NiCu3Al8 (C2)

This crystal was derived from RhCu3Al8 (C2; itself made from Al2Cu by substitution) by replacing Rh by Ni.

VASP relaxed the cell in PBE, with PBE PAW potentials (Al, Ni, Cu), a 500 eV cutoff, Gaussian smearing of 0.1 eV. A copy was also relaxed with the machine-learned potential SevenNet-0.

Computing times, on virtual CPUs of a shared server
Method | k-points | One run
PBE (VASP) | 7×7×4 | 4.5 min on 2 CPUs
SevenNet-0 | n/a | under 1 s on 1 CPU
One run is the wall time to compute the 12-atom cell from scratch, at fixed geometry with those k-points, plus any analysis of its bands, orbitals and charges, which differs between methods.

The density of states is a broadened average over interpolated bands, and can be 20% or more from the value at the Fermi level itself. The properties listed below are for a state with no moment on Ni.

The crystal is monoclinic (C2). Its primitive cell in extended XYZ format, in Å:
12
Lattice="3.8456 -3.0058 0.0119 3.8456 3.0058 0.0119 -1.6857 0 7.6122" pbc="T T T"
Al 2.141 1.263 6.109
Al 2.995 -1.678 5.442
Al 4.486 0.193 4.162
Al 1.52 0.193 3.474
Al 3.011 -1.678 2.194
Al 3.865 1.263 1.527
Al 1.504 0.219 0.339
Al 4.502 0.219 7.297
Cu 5.363 -0.756 1.933
Cu 3.003 2.276 3.818
Cu 0.642 -0.756 5.703
Ni 3.846 -0.759 0.012

Property | Method and value
Formation energy (eV/atom) | PBE gives −0.239, SevenNet-0 gives −0.264
Volume per atom (Å³) | PBE gives 14.67, SevenNet-0 gives 14.68
Density of states within 0.4 eV of E_F (states/eV per atom) | PBE gives 0.37

It has no band gap in PBE, and the states at the Fermi level are mainly Al p, Cu d and Ni d.

At 0 K, SevenNet-0 finds almost no stiffness against one strain.